Relaxed structures from a DFT study of Sb on Ta's site in LiTaO3 (R3c)

They can include metastable forms and reference structures, such as a clean host or a free molecule. Learned potentials proposed many of the starting structures, and made any amorphous part.

A periodic cell (Li16O48SbTa15), relaxed in r2SCAN:
80
Lattice="5.1374 -8.8982 0 -5.1374 -8.8982 0 -5.1374 -2.9661 -9.201" pbc="T T T"
Li -2.565 -16.319 -9.166
Li -5.128 -11.862 -9.166
Li -0.002 -11.855 -9.188
Li -2.569 -7.416 -9.168
Ta -5.138 -14.833 -8.479
Ta -7.695 -10.382 -8.485
Ta -2.573 -10.372 -8.483
Ta -5.14 -5.937 -8.483
O -4.23 -19.488 -7.504
O -4.133 -16.151 -7.515
O -6.783 -15.036 -7.517
O -1.643 -15.036 -7.522
O -4.49 -13.296 -7.521
O -6.702 -11.7 -7.519
O -1.547 -11.718 -7.511
O -4.208 -10.59 -7.519
O -7.062 -8.85 -7.525
O -1.921 -8.848 -7.529
O -4.133 -7.253 -7.517
O -4.477 -4.389 -7.501
Li -2.553 -13.368 -6.861
Li -5.136 -8.898 -6.863
Li -2.562 -4.443 -6.86
Li -0.012 -8.894 -6.849
Ta -2.57 -16.319 -6.178
Ta -5.131 -11.869 -6.176
Sb 0.002 -11.866 -6.238
Ta -2.569 -7.415 -6.177
O -3.564 -17.642 -5.215
O -3.209 -14.781 -5.226
O -6.137 -13.188 -5.22
O -0.997 -13.21 -5.237
O -3.492 -12.061 -5.207
O -5.776 -10.329 -5.227
O -0.664 -10.331 -5.234
O -3.569 -8.738 -5.219
O -6.058 -7.62 -5.218
O -0.92 -7.624 -5.221
O -3.212 -5.884 -5.219
O -3.478 -3.154 -5.227
Li -0.006 -14.826 -4.574
Li -2.563 -10.367 -4.558
Li 2.567 -10.383 -4.568
Li 0.005 -5.932 -4.565
Ta -2.542 -13.335 -3.897
Ta -5.14 -8.901 -3.882
Ta -0.003 -8.924 -3.894
Ta -2.587 -4.431 -3.893
O -1.647 -18.005 -2.92
O -1.558 -14.668 -2.922
O -4.198 -13.561 -2.919
O 0.925 -13.551 -2.909
O -1.919 -11.815 -2.912
O -4.129 -10.218 -2.92
O 1.006 -10.223 -2.909
O -1.65 -9.108 -2.921
O -4.491 -7.364 -2.924
O 0.638 -7.381 -2.921
O -1.568 -5.76 -2.92
O -1.916 -2.914 -2.924
Li 0.002 -11.865 -2.258
Li -2.567 -7.409 -2.272
Li 2.567 -7.415 -2.271
Li 0.009 -2.967 -2.273
Ta -0.002 -14.833 -1.58
Ta -2.565 -10.38 -1.579
Ta 2.573 -10.391 -1.58
Ta 0 -5.932 -1.604
O -1.007 -16.157 -0.624
O -0.643 -13.297 -0.621
O -3.568 -11.695 -0.607
O 1.57 -11.708 -0.615
O -0.919 -10.582 -0.613
O 1.939 -8.857 -0.61
O -3.211 -8.844 -0.622
O -1.01 -7.251 -0.616
O 1.644 -6.151 -0.615
O -3.498 -6.142 -0.606
O -0.631 -4.402 -0.614
O -0.915 -1.693 -0.617

A periodic cell (Li16O48SbTa15, charge +2), relaxed in r2SCAN:
80
Lattice="5.1374 -8.8982 0 -5.1374 -8.8982 0 -5.1374 -2.9661 -9.201" pbc="T T T"
Li -2.659 -16.355 -9.118
Li -7.682 -16.138 -9.139
Li -5.13 -11.875 -9.119
Ta -2.639 -10.205 -8.695
Ta -5.282 -6.077 -8.633
Ta -5.106 -14.833 -8.471
Ta -7.707 -10.401 -8.422
O -5.082 -4.082 -7.727
O -1.271 -12.166 -7.566
O -4.128 -16.167 -7.503
O -6.771 -15.058 -7.526
O -1.692 -15.075 -7.529
O -4.465 -13.328 -7.485
O -6.651 -11.702 -7.505
O -4.079 -10.666 -7.516
O -7.043 -8.866 -7.486
O -1.921 -8.885 -7.507
O -4.155 -7.157 -7.519
O -4.207 -19.464 -7.369
Li -5.154 -17.748 -6.9
Li -2.588 -13.483 -6.786
Li -5.122 -8.901 -6.804
Li -7.429 -13.371 -6.724
Ta -2.562 -16.345 -6.159
Ta -5.065 -11.862 -6.164
Ta -2.565 -7.407 -6.183
Sb 0.048 -11.766 -6.039
O -3.207 -5.841 -5.268
O -3.389 -3.156 -5.254
O -3.593 -17.641 -5.19
O -3.16 -14.775 -5.201
O -6.104 -13.185 -5.209
O -3.43 -12.073 -5.194
O -5.723 -10.327 -5.237
O -0.782 -10.278 -5.204
O -3.579 -8.715 -5.231
O -6.057 -7.618 -5.196
O -0.93 -7.593 -5.192
O -0.899 -13.171 -5.115
Li -5.085 -14.8 -4.736
Li -7.634 -10.364 -4.587
Li -5.117 -5.935 -4.581
Li -2.627 -10.357 -4.529
Ta -5.117 -8.888 -3.874
Ta -0.03 -8.894 -3.881
Ta -2.572 -4.456 -3.883
Ta -2.533 -13.339 -3.842
O -1.654 -18.035 -2.96
O -1.933 -2.929 -2.956
O -1.559 -14.682 -2.883
O -4.211 -13.552 -2.892
O 0.947 -13.564 -2.894
O -4.108 -10.199 -2.905
O 0.967 -10.242 -2.94
O -1.645 -9.074 -2.872
O -4.49 -7.368 -2.895
O 0.68 -7.385 -2.877
O -1.587 -5.826 -2.918
O -1.941 -11.819 -2.836
Li -2.518 -16.347 -2.544
Li -5.157 -11.801 -2.417
Li -0.015 -11.874 -2.217
Li -2.621 -7.449 -2.203
Ta -0.073 -5.986 -1.687
Ta 0.022 -14.816 -1.565
Ta 2.52 -10.394 -1.619
Ta -2.543 -10.359 -1.546
O -0.951 -1.759 -0.735
O -0.979 -16.179 -0.593
O -0.645 -13.3 -0.61
O 1.551 -11.72 -0.631
O -0.912 -10.577 -0.583
O -3.202 -8.818 -0.587
O 1.956 -8.84 -0.622
O -0.989 -7.238 -0.578
O -3.504 -6.158 -0.558
O 1.622 -6.026 -0.578
O -0.726 -4.446 -0.633
O -3.603 -11.595 -0.496
Li -5.137 -8.946 -0.259

A periodic cell (Li16O48SbTa15, charge -2), relaxed in r2SCAN:
80
Lattice="5.1374 -8.8982 0 -5.1374 -8.8982 0 -5.1374 -2.9661 -9.201" pbc="T T T"
Li -5.145 -11.839 -9.183
Li -7.673 -7.416 -9.176
Li -2.581 -7.438 -9.179
Li 0.002 -11.857 -9.076
Ta -5.138 -14.831 -8.478
Ta -7.694 -10.368 -8.481
Ta -2.585 -10.379 -8.479
Ta -5.127 -5.945 -8.482
O -4.225 -19.365 -7.643
O -1.661 -11.767 -7.63
O -4.374 -4.462 -7.628
O -4.141 -16.162 -7.526
O -6.786 -15.024 -7.524
O -1.653 -15.046 -7.517
O -4.473 -13.299 -7.532
O -6.691 -11.706 -7.518
O -4.233 -10.575 -7.527
O -7.04 -8.843 -7.526
O -1.921 -8.838 -7.525
O -4.135 -7.28 -7.521
Li -5.137 -8.896 -6.882
Li -2.53 -13.358 -6.845
Li -0.022 -8.914 -6.849
Li -2.566 -4.414 -6.839
Ta -2.59 -16.303 -6.17
Ta -5.132 -11.892 -6.168
Ta -2.552 -7.403 -6.168
Sb 0.002 -11.859 -6.125
O -3.573 -17.658 -5.23
O -3.301 -14.834 -5.207
O -1.121 -13.442 -5.202
O -6.052 -13.237 -5.212
O -3.475 -12.058 -5.221
O -5.757 -10.338 -5.214
O -0.81 -10.121 -5.184
O -3.571 -8.719 -5.208
O -6.076 -7.634 -5.206
O -0.924 -7.529 -5.201
O -3.228 -5.874 -5.228
O -3.206 -3.141 -5.192
Li -7.673 -10.359 -4.555
Li -5.136 -5.96 -4.556
Li -2.597 -10.364 -4.548
Li -0.003 -5.927 -4.485
Ta -2.525 -13.359 -3.892
Ta -5.138 -8.899 -3.888
Ta -0.03 -8.931 -3.898
Ta -2.581 -4.403 -3.891
O -1.646 -18.011 -2.928
O -4.229 -13.562 -2.939
O 0.902 -13.535 -2.942
O -1.895 -11.809 -2.941
O -4.123 -10.218 -2.93
O 1.003 -10.247 -2.937
O -4.494 -7.359 -2.934
O 0.655 -7.368 -2.929
O -1.545 -5.777 -2.945
O -1.597 -14.688 -2.849
O -1.642 -9.066 -2.841
O -1.883 -2.94 -2.845
Li 0.003 -11.861 -2.261
Li -2.542 -7.371 -2.236
Li 2.531 -7.413 -2.234
Li 0.026 -2.997 -2.241
Ta 0 -14.839 -1.574
Ta -2.569 -10.377 -1.579
Ta 2.575 -10.386 -1.577
Ta 0.002 -5.932 -1.627
O -3.568 -11.741 -0.671
O 1.898 -8.836 -0.673
O -1.013 -7.256 -0.651
O -3.457 -6.114 -0.675
O -0.988 -16.157 -0.621
O -0.636 -13.297 -0.616
O 1.563 -11.703 -0.613
O -0.921 -10.593 -0.61
O -3.221 -8.865 -0.617
O 1.653 -6.14 -0.644
O -0.641 -4.408 -0.637
O -0.927 -1.679 -0.61

A periodic cell (Li16O48SbTa15, charge -1, atomic moments summing to 0.9 μB), relaxed in r2SCAN:
80
Lattice="5.1374 -8.8982 0 -5.1374 -8.8982 0 -5.1374 -2.9661 -9.201" pbc="T T T"
Li -5.137 -11.849 -9.18
Li -7.686 -7.418 -9.172
Li -2.577 -7.426 -9.175
Li 0.003 -11.858 -9.12
Ta -5.138 -14.83 -8.48
Ta -7.695 -10.376 -8.481
Ta -2.579 -10.378 -8.481
Ta -5.133 -5.939 -8.481
O -4.233 -19.427 -7.577
O -1.604 -11.745 -7.571
O -4.425 -4.422 -7.567
O -4.135 -16.156 -7.521
O -6.784 -15.032 -7.519
O -1.647 -15.04 -7.515
O -4.482 -13.297 -7.526
O -6.699 -11.704 -7.515
O -4.223 -10.582 -7.525
O -7.05 -8.847 -7.525
O -1.921 -8.846 -7.523
O -4.133 -7.267 -7.52
Li -5.137 -8.895 -6.877
Li -0.012 -8.902 -6.854
Li -2.545 -13.353 -6.849
Li -2.564 -4.429 -6.843
Ta -2.58 -16.307 -6.175
Ta -5.134 -11.882 -6.174
Sb 0.002 -11.862 -6.188
Ta -2.559 -7.41 -6.174
O -3.57 -17.65 -5.225
O -3.25 -14.805 -5.214
O -1.048 -13.312 -5.218
O -6.102 -13.208 -5.217
O -3.482 -12.061 -5.216
O -5.767 -10.335 -5.22
O -0.732 -10.246 -5.203
O -3.57 -8.73 -5.215
O -6.067 -7.627 -5.213
O -0.922 -7.585 -5.21
O -3.221 -5.879 -5.225
O -3.36 -3.147 -5.211
Li 0.002 -14.84 -4.569
Li -2.579 -10.373 -4.564
Li -2.552 -1.474 -4.569
Li -0.001 -5.926 -4.52
Ta -2.533 -13.344 -3.892
Ta -5.138 -8.898 -3.886
Ta -0.012 -8.929 -3.895
Ta -2.589 -4.42 -3.891
O -1.646 -18.009 -2.924
O -1.578 -14.678 -2.887
O -4.215 -13.562 -2.933
O 0.913 -13.544 -2.923
O -1.907 -11.813 -2.923
O -4.125 -10.218 -2.925
O 1.005 -10.235 -2.921
O -1.643 -9.087 -2.882
O -4.493 -7.361 -2.93
O 0.646 -7.377 -2.924
O -1.553 -5.766 -2.938
O -1.901 -2.928 -2.888
Li 0.003 -11.862 -2.25
Li 0.018 -2.985 -2.253
Li -2.548 -7.385 -2.246
Li 2.544 -7.412 -2.245
Ta -0.001 -14.84 -1.576
Ta -2.568 -10.374 -1.58
Ta 2.576 -10.387 -1.579
Ta 0.002 -5.932 -1.615
O -0.998 -16.158 -0.621
O -0.639 -13.298 -0.617
O -3.57 -11.717 -0.64
O 1.567 -11.706 -0.615
O -0.92 -10.589 -0.612
O -3.216 -8.854 -0.618
O 1.918 -8.846 -0.643
O -1.015 -7.252 -0.639
O -3.477 -6.128 -0.642
O 1.652 -6.145 -0.634
O -0.636 -4.405 -0.627
O -0.92 -1.687 -0.614

A periodic cell (Li16O48SbTa15, charge +2), relaxed in r2SCAN:
80
Lattice="5.1374 -8.8982 0 -5.1374 -8.8982 0 -5.1374 -2.9661 -9.201" pbc="T T T"
Li -2.57 -16.303 -9.178
Li -5.102 -11.923 -9.145
Li -2.569 -7.371 -9.128
Ta -5.149 -14.842 -8.494
Ta -7.655 -10.366 -8.488
Ta -2.628 -10.347 -8.515
Ta -5.128 -5.914 -8.515
O -4.487 -4.271 -7.593
O -4.231 -19.34 -7.508
O -4.091 -16.083 -7.485
O -6.79 -15.063 -7.526
O -1.608 -14.991 -7.529
O -4.57 -13.278 -7.516
O -1.72 -11.807 -7.5
O -4.252 -10.594 -7.52
O -1.935 -8.883 -7.518
O -7.022 -8.821 -7.527
O -4.124 -7.213 -7.519
O -6.785 -11.694 -7.43
Li -7.687 -13.411 -6.974
Li -2.718 -13.434 -6.984
Li -5.136 -17.646 -6.856
Li -5.116 -8.879 -6.838
Sb -0.113 -11.695 -6.506
Ta -2.495 -16.312 -6.197
Ta -5.142 -11.858 -6.157
Ta -2.575 -7.429 -6.18
O -2.999 -14.667 -5.254
O -0.692 -10.282 -5.308
O -0.899 -7.595 -5.254
O -3.542 -17.572 -5.211
O -6.227 -13.149 -5.199
O -3.469 -12.097 -5.206
O -5.782 -10.329 -5.205
O -3.56 -8.754 -5.214
O -6.007 -7.627 -5.219
O -3.193 -5.908 -5.189
O -0.374 -13.095 -5.068
O 1.014 -12.332 -4.951
Li -5.102 -14.854 -4.677
Li -2.545 -10.385 -4.585
Li -5.066 -6.054 -4.476
Li -2.484 -19.095 -4.413
Ta -5.11 -8.917 -3.87
Ta -0.017 -8.891 -3.925
Ta -2.654 -13.338 -3.785
Ta -2.556 -4.565 -3.804
O 1.005 -10.189 -2.955
O -2.013 -2.909 -3.015
O -1.639 -18.013 -2.926
O -1.567 -14.638 -2.899
O -4.256 -13.522 -2.894
O -1.89 -11.802 -2.942
O -4.125 -10.229 -2.894
O -1.645 -9.096 -2.944
O -4.513 -7.383 -2.887
O 0.633 -7.337 -2.942
O 0.967 -13.63 -2.8
O -1.58 -5.834 -2.844
Li 0.034 -11.882 -2.374
Li -2.557 -16.337 -2.343
Li -2.62 -7.475 -2.263
Li -0.068 -2.905 -2.263
Ta -2.527 -10.381 -1.592
Ta 2.526 -10.386 -1.592
Ta -0.011 -14.847 -1.521
Ta -0.001 -5.978 -1.549
O -0.927 -1.734 -0.698
O -1.013 -16.208 -0.59
O -0.668 -13.325 -0.57
O -3.543 -11.673 -0.601
O 1.559 -11.712 -0.623
O -0.898 -10.584 -0.623
O 1.901 -8.855 -0.63
O -3.155 -8.822 -0.633
O -0.954 -7.285 -0.552
O -3.493 -6.149 -0.572
O 1.666 -6.122 -0.616
O -0.617 -4.412 -0.609
Li -5.098 -8.961 -0.361

A periodic cell (Li38O114SbTa37), relaxed in r2SCAN:
190
Lattice="7.706 10.3812 4.6005 12.8434 -1.483 -4.6005 -5.1374 11.8642 -4.6005" pbc="T T T"
Li 7.702 10.387 -9.191
O 8.36 8.957 -7.502
O 6.151 10.53 -7.509
O 8.614 11.657 -7.506
Li 5.143 8.879 -6.858
Li 10.281 8.9 -6.856
Li 7.696 13.355 -6.851
Ta 10.276 5.931 -6.177
Ta 2.569 10.38 -6.177
Sb 7.706 10.383 -6.228
Ta 10.275 14.831 -6.177
O 12.201 3.018 -5.222
O 9.272 4.608 -5.221
O 6.784 5.722 -5.222
O 11.924 5.727 -5.221
O 4.496 7.462 -5.224
O 9.63 7.46 -5.218
O 6.701 9.036 -5.232
O 1.567 9.058 -5.22
O 11.844 9.062 -5.223
O -0.919 10.176 -5.22
O 4.212 10.183 -5.214
O 9.372 10.188 -5.227
O 1.926 11.916 -5.223
O 7.044 11.927 -5.231
O 12.205 11.914 -5.223
O 4.134 13.512 -5.221
O 9.28 13.508 -5.217
O 6.782 14.624 -5.224
O 11.925 14.624 -5.222
O 9.632 16.364 -5.221
O 11.841 17.956 -5.219
Li 10.276 2.968 -4.566
Li 2.574 7.415 -4.565
Li 7.699 7.42 -4.577
Li 12.843 7.419 -4.565
Li 0.004 11.863 -4.565
Li 5.143 11.872 -4.569
Li 10.272 11.861 -4.572
Li 7.705 16.31 -4.565
Li 12.843 16.311 -4.565
Ta 10.273 0.011 -3.878
Ta 7.706 4.45 -3.879
Ta 12.847 4.451 -3.88
Ta -0.003 8.895 -3.879
Ta 5.157 8.909 -3.891
Ta 10.256 8.913 -3.89
Ta -2.56 13.343 -3.878
Ta 2.568 13.346 -3.879
Ta 7.702 13.327 -3.89
Ta 12.841 13.347 -3.878
Ta 10.271 17.801 -3.879
Ta 15.404 17.792 -3.878
O 8.633 -0.206 -2.92
O 5.781 1.534 -2.917
O 10.921 1.535 -2.925
O 3.57 3.126 -2.914
O 8.708 3.127 -2.92
O 13.846 3.128 -2.917
O 6.057 4.242 -2.919
O 11.197 4.244 -2.923
O 3.215 5.98 -2.922
O 8.35 5.983 -2.921
O 13.487 5.985 -2.922
O 1.005 7.576 -2.92
O 6.145 7.575 -2.922
O 11.275 7.588 -2.922
O -1.648 8.692 -2.92
O 3.501 8.688 -2.925
O 8.626 8.695 -2.911
O 13.766 8.695 -2.921
O 0.645 10.43 -2.923
O 5.785 10.432 -2.913
O 10.919 10.436 -2.923
O 16.059 10.431 -2.917
O -1.565 12.024 -2.923
O 3.573 12.026 -2.92
O 8.708 12.025 -2.911
O 13.847 12.024 -2.917
O 0.921 13.142 -2.923
O 6.055 13.138 -2.925
O 11.196 13.142 -2.921
O 16.334 13.14 -2.916
O -1.926 14.876 -2.921
O 3.213 14.882 -2.92
O 8.342 14.873 -2.925
O 13.488 14.88 -2.924
O 1.003 16.476 -2.914
O 6.137 16.475 -2.92
O 11.276 16.475 -2.921
O 16.412 16.477 -2.918
O 3.489 17.593 -2.917
O 8.625 17.589 -2.922
O 13.762 17.591 -2.925
O 10.92 19.33 -2.919
Li 7.706 1.483 -2.263
Li 0.001 5.933 -2.264
Li 5.138 5.934 -2.265
Li 10.276 5.938 -2.269
Li 15.41 5.932 -2.264
Li 2.574 10.377 -2.27
Li 7.706 10.381 -2.262
Li 12.841 10.38 -2.265
Li 0 14.829 -2.263
Li 5.138 14.827 -2.266
Li 10.268 14.828 -2.269
Li 15.411 14.829 -2.264
Li 7.706 19.277 -2.264
Ta -0.001 2.967 -1.577
Ta 5.138 2.968 -1.578
Ta 10.273 2.973 -1.576
Ta 2.576 7.42 -1.583
Ta 7.703 7.416 -1.579
Ta 12.835 7.418 -1.583
Ta 17.982 7.413 -1.576
Ta 0.007 11.862 -1.576
Ta 5.14 11.866 -1.578
Ta 10.277 11.861 -1.578
Ta 15.41 11.863 -1.577
Ta 2.571 16.311 -1.577
Ta 7.707 16.305 -1.583
Ta 12.838 16.308 -1.577
Ta 5.139 20.764 -1.576
O 1.925 0.053 -0.619
O 4.13 1.645 -0.61
O 1.64 2.755 -0.606
O 6.783 2.762 -0.618
O 4.494 4.499 -0.619
O 9.628 4.504 -0.621
O 1.57 6.097 -0.62
O 6.703 6.091 -0.618
O 11.839 6.093 -0.62
O 4.22 7.21 -0.618
O 9.352 7.209 -0.618
O 14.487 7.21 -0.621
O 7.064 8.949 -0.617
O 17.348 8.944 -0.607
O 1.929 8.952 -0.622
O 12.2 8.951 -0.618
O 4.137 10.544 -0.617
O 9.274 10.542 -0.615
O 14.412 10.541 -0.617
O 19.545 10.542 -0.619
O 1.654 11.661 -0.62
O 6.787 11.659 -0.615
O 11.925 11.658 -0.618
O 17.062 11.653 -0.611
O 4.495 13.399 -0.619
O 9.633 13.396 -0.62
O 14.769 13.395 -0.62
O 1.57 14.992 -0.618
O 6.703 14.988 -0.618
O 11.841 14.985 -0.619
O 4.218 16.108 -0.618
O 9.356 16.105 -0.621
O 1.93 17.85 -0.612
O 7.066 17.843 -0.623
O 4.136 19.449 -0.605
O 1.651 20.555 -0.618
Li 2.568 4.449 0.036
Li 7.705 4.45 0.039
Li 5.14 8.899 0.036
Li 10.275 8.898 0.037
Li 15.414 8.896 0.036
Li 2.572 13.348 0.039
Li 7.708 13.346 0.036
Li 12.845 13.344 0.039
Li 5.141 17.797 0.037
Ta 5.137 5.932 0.723
Ta 10.272 5.936 0.724
Ta 2.571 10.382 0.723
Ta 7.706 10.382 0.725
Ta 12.842 10.382 0.724
Ta 5.137 14.831 0.724
Ta 10.273 14.828 0.723
O 3.49 5.726 1.679
O 5.783 7.466 1.682
O 10.918 7.468 1.683
O 3.574 9.059 1.685
O 8.709 9.06 1.686
O 13.846 9.06 1.682
O 6.059 10.175 1.684
O 11.195 10.177 1.683
O 8.35 11.915 1.683
O 6.139 13.508 1.685
O 8.626 14.623 1.682
O 5.782 16.363 1.679
Li 7.707 7.416 2.34
Li 5.138 11.862 2.339
Li 10.272 11.864 2.339

A periodic cell (Li38O114SbTa37, charge +2), relaxed in r2SCAN:
190
Lattice="7.706 10.3812 4.6005 12.8434 -1.483 -4.6005 -5.1374 11.8642 -4.6005" pbc="T T T"
O 7.783 9.252 -7.737
O 6.466 10.067 -7.593
O 8.634 11.685 -7.406
Li 7.686 13.384 -6.874
Li 5.119 8.773 -6.822
Li 10.51 8.889 -6.711
Ta 10.28 5.968 -6.196
Ta 2.622 10.354 -6.209
Ta 10.241 14.827 -6.205
Sb 7.771 10.485 -6.048
O 9.251 4.655 -5.255
O 9.643 7.52 -5.256
O 4.278 10.169 -5.256
O 9.478 10.193 -5.262
O 1.959 11.911 -5.259
O 12.191 3.028 -5.237
O 6.785 5.724 -5.234
O 11.912 5.74 -5.225
O 4.538 7.475 -5.243
O 1.599 9.07 -5.226
O 6.809 9.061 -5.152
O 11.874 9.066 -5.222
O -0.898 10.189 -5.235
O 12.204 11.924 -5.245
O 6.951 11.979 -5.216
O 4.135 13.511 -5.248
O 9.264 13.505 -5.222
O 6.793 14.639 -5.225
O 11.914 14.626 -5.237
O 9.621 16.357 -5.23
O 11.823 17.95 -5.243
Li 10.284 3.113 -4.582
Li 2.599 7.418 -4.573
Li 7.733 7.407 -4.576
Li 12.859 7.419 -4.57
Li 0.01 11.869 -4.585
Li 5.108 11.883 -4.562
Li 10.311 11.877 -4.564
Li 7.697 16.324 -4.562
Li 12.746 16.295 -4.576
Ta 10.193 0.188 -4.116
Ta 15.277 17.648 -4.062
Ta 7.704 4.453 -3.879
Ta 12.854 4.466 -3.899
Ta 0.028 8.915 -3.889
Ta 5.181 8.913 -3.88
Ta -2.575 13.336 -3.86
Ta 2.563 13.308 -3.928
Ta 7.715 13.375 -3.86
Ta 12.805 13.39 -3.929
Ta 10.266 17.776 -3.883
Ta 10.294 8.886 -3.845
O 8.731 3.124 -2.956
O 13.713 17.551 -2.973
O 8.742 -0.264 -2.946
O 5.786 1.535 -2.923
O 10.948 1.477 -2.925
O 3.568 3.124 -2.922
O 13.843 3.125 -2.935
O 6.062 4.244 -2.925
O 11.198 4.225 -2.949
O 3.215 5.985 -2.935
O 8.361 5.984 -2.933
O 13.489 5.983 -2.925
O 1.015 7.586 -2.933
O 6.156 7.572 -2.924
O 11.286 7.558 -2.921
O -1.624 8.72 -2.925
O 3.52 8.695 -2.935
O 8.653 8.701 -2.912
O 13.761 8.695 -2.928
O 0.665 10.449 -2.933
O 5.792 10.44 -2.905
O 10.928 10.435 -2.923
O 16.061 10.438 -2.917
O -1.564 12.014 -2.925
O 3.585 12.027 -2.941
O 8.707 12.023 -2.935
O 13.804 12.01 -2.935
O 0.93 13.142 -2.945
O 11.191 13.144 -2.94
O 6.065 13.165 -2.91
O 16.313 13.159 -2.939
O -1.929 14.875 -2.922
O 3.239 14.863 -2.943
O 8.355 14.895 -2.914
O 13.497 14.864 -2.932
O 1.005 16.459 -2.949
O 6.14 16.478 -2.919
O 11.265 16.452 -2.928
O 16.391 16.6 -2.924
O 3.477 17.6 -2.921
O 8.621 17.602 -2.925
O 10.937 19.301 -2.925
Li 7.722 1.484 -2.268
Li 5.14 5.935 -2.28
Li 10.28 5.918 -2.265
Li 15.403 5.92 -2.277
Li -0.005 5.955 -2.287
Li 2.593 10.379 -2.28
Li 12.807 10.354 -2.266
Li -0.012 14.826 -2.302
Li 5.173 14.828 -2.272
Li 10.264 14.829 -2.257
Li 15.427 14.866 -2.252
Li 7.717 19.298 -2.279
Li 7.712 10.379 -2.247
Ta 15.289 11.901 -1.68
Ta 2.596 16.221 -1.667
Ta 0.015 2.996 -1.596
Ta 5.132 2.958 -1.582
Ta 10.291 2.964 -1.589
Ta 2.58 7.429 -1.596
Ta 7.71 7.408 -1.582
Ta 12.856 7.413 -1.57
Ta 17.934 7.4 -1.632
Ta 0.025 11.877 -1.583
Ta 5.149 11.878 -1.584
Ta 10.28 11.87 -1.581
Ta 7.707 16.339 -1.571
Ta 12.846 16.298 -1.58
Ta 5.159 20.771 -1.577
O 1.643 20.487 -0.764
O 1.928 0.066 -0.622
O 4.125 1.656 -0.598
O 1.621 2.753 -0.59
O 6.788 2.756 -0.634
O 4.485 4.498 -0.64
O 9.639 4.49 -0.628
O 1.562 6.108 -0.633
O 6.707 6.091 -0.629
O 11.841 6.102 -0.612
O 4.218 7.201 -0.641
O 9.356 7.204 -0.618
O 14.499 7.209 -0.621
O 17.377 8.945 -0.615
O 1.936 8.967 -0.64
O 7.079 8.951 -0.631
O 12.21 8.95 -0.622
O 9.277 10.549 -0.625
O 19.564 10.526 -0.625
O 4.143 10.568 -0.612
O 14.433 10.556 -0.626
O 1.668 11.685 -0.624
O 6.789 11.676 -0.616
O 11.93 11.656 -0.629
O 17.052 11.77 -0.64
O 4.494 13.417 -0.628
O 9.631 13.402 -0.631
O 14.758 13.405 -0.637
O 1.566 14.976 -0.643
O 6.695 15.017 -0.615
O 11.838 14.982 -0.623
O 4.198 16.134 -0.628
O 9.352 16.112 -0.618
O 1.846 17.785 -0.649
O 7.069 17.871 -0.623
O 4.124 19.512 -0.538
Li 2.587 13.36 -0.053
Li 2.564 4.449 0.022
Li 7.702 4.449 -0.026
Li 5.158 8.899 -0.004
Li 10.278 8.899 0.029
Li 15.422 8.884 0.035
Li 12.839 13.346 0.046
Li 7.708 13.364 0.008
Li 5.153 17.834 0.038
Ta 5.121 5.915 0.7
Ta 10.272 5.93 0.721
Ta 2.556 10.395 0.706
Ta 7.716 10.387 0.709
Ta 12.857 10.383 0.718
Ta 10.284 14.834 0.716
Ta 5.129 14.852 0.71
O 5.751 7.466 1.63
O 6.054 10.168 1.645
O 3.481 5.716 1.669
O 10.9 7.459 1.703
O 3.55 9.059 1.667
O 8.719 9.077 1.686
O 13.898 9.076 1.659
O 11.215 10.174 1.686
O 8.342 11.915 1.689
O 6.127 13.532 1.679
O 8.627 14.623 1.681
O 5.748 16.403 1.661
Li 5.151 11.856 2.052
Li 7.664 7.453 2.167
Li 10.267 11.857 2.347
Li 7.7 10.34 4.317
